Crystal record: HfTaC2 (Pmmn)

This crystal was built from HfZrC2 (Pmmn; itself made from HfC by substitution) by replacing Zr by Ta.

Method
Our DFT code relaxed the cell in r2SCAN, with our DFT code's soft PAW datasets, plane waves to 500 eV, Gaussian smearing of 0.1 eV. A copy was also relaxed with PBEsol (our DFT code).

Computing times, on virtual CPUs of a shared AMD EPYC server
Method | k-points | One run
r2SCAN (our DFT code) | 12×8×6 | 71 s on 1 CPU
PBEsol (our DFT code) | 12×8×6 | 38 s on 1 CPU
TM (VASP) | 12×8×6 | not given
r2SCAN+SOC (our DFT code) | 12×8×6 | 2.8 min on 2 CPUs
HSE06 (our DFT code) | 10×7×5 | 48 s on 4 CPUs
One run is the wall time to compute the 8-atom cell from scratch, at fixed geometry with those k-points, plus any analysis of its bands, orbitals and charges, which differs between methods.

The formation energy's elemental references include diamond-cubic C. The resistivity is only the part that phonons cause in a perfect, ordered crystal, by the Boltzmann equation with harmonic phonons and no thermal expansion. In tests, half of 74 compounds measured 1.1 to 2 times r2SCAN's value, or 1.2 to 2.1 times PBEsol's, in part from their defects. A quarter measured more, carbides often several times as much, and a few about a third less than was computed. Spin-orbit coupling is left out, and can matter with Hf or Ta: in tests with Ta, W, Re, Ir and Pt, leaving it out put the resistivity 4 to 36% low. The mean over directions is the inverse of the mean conductivity, and is near a polycrystal's value.

Properties
Property | r2SCAN | PBEsol
Formation energy (eV/atom) | −0.970 | −0.873
Volume per atom (Å³) | 11.73 | 11.52
Resistivity from phonons at 300 K (mean over directions), in μΩ cm | 21.3 | 16.9
Bulk modulus (GPa) | n/a | 296

It has no band gap in r2SCAN, and the states at the Fermi level are mainly Ta d, C p and Hf d. It has none in HSE06 either.

Experiment
A sample of this composition has been made, with a cell that fits Fm-3m (Deadmore, 1966).

Stability
At 0 K, r2SCAN finds no imaginary vibration in a supercell of 192 atoms.

Structure
The crystal is orthorhombic, Pmmn (No. 59, origin choice 1), with a = 3.208 Å, b = 4.550 Å, c = 6.429 Å. Its sites are C 2b (1/2, 0, 0.119), 2b (0, 1/2, 0.367); Ta 2a (0, 0, 0.876); Hf 2a (0, 0, 0.373).